Tetragonal Ti2NbZn from first principles

The starting structure is a calculated one, made by putting other elements into a structure from the Materials Project or the Crystallography Open Database and relaxing it with the learned potential PET-OMat.

How was it computed?
Our DFT code relaxed the cell in r2SCAN, with our DFT code's soft PAW datasets, plane waves to 500 eV, Gaussian smearing of 0.1 eV. That geometry also served for the hybrid HSE06 (our DFT code). A copy was also relaxed with PBEsol (our DFT code).

Computing times, on virtual CPUs of a shared AMD EPYC server
Method | k-points | One run
r2SCAN (our DFT code) | 13×13×13 | 45 s on 1 CPU
r2SCAN (VASP) | 13×13×13 | not given
PBEsol (our DFT code) | 13×13×13 | 35 s on 1 CPU
TM (VASP) | 13×13×13 | not given
r2SCAN+SOC (our DFT code) | 13×13×13 | 58 s on 2 CPUs
HSE06 (our DFT code) | 12×12×12 | 42 s on 12 CPUs
One run is the wall time to compute the 4-atom cell from scratch, at fixed geometry with those k-points, plus any analysis of its bands, orbitals and charges, which differs between methods.

HSE06 tends to make a metal's bands too wide and its moments too large, so a GGA is often nearer to measurement. The density of states is a broadened average over interpolated bands, and can be 20% or more from the value at the Fermi level itself.

Where are the atoms?
The crystal is tetragonal (I4/mmm). Its primitive cell in JSON:
{"lattice_angstrom": [[-1.9828, 1.9828, 4.1609], [1.9828, -1.9828, 4.1609], [1.9828, 1.9828, -4.1609]], "species": ["Ti", "Ti", "Zn", "Nb"], "fractional": [[0.75, 0.25, 0.5], [0.25, 0.75, 0.5], [0.5, 0.5, 0.0], [0.0, 0.0, 0.0]]}

What is known of its stability?
At 0 K, PBEsol finds no imaginary vibration at the zone centre.

What does the calculation predict?
Property | Method and value
Formation energy (eV/atom) | r2SCAN gives −0.087, PBEsol gives −0.082
Volume per atom (Å³) | r2SCAN gives 16.36, PBEsol gives 15.89
Bulk modulus (GPa) | PBEsol gives 136
Density of states at E_F (states/eV per atom) | r2SCAN gives 1.00, HSE06 gives 0.78, PBEsol gives 1.06
Shear modulus (GPa) | PBEsol gives 50
Debye temperature from elasticity (K) | PBEsol gives 364

It has no band gap in r2SCAN, and the states at the Fermi level are mainly Ti d. It has none in HSE06 either.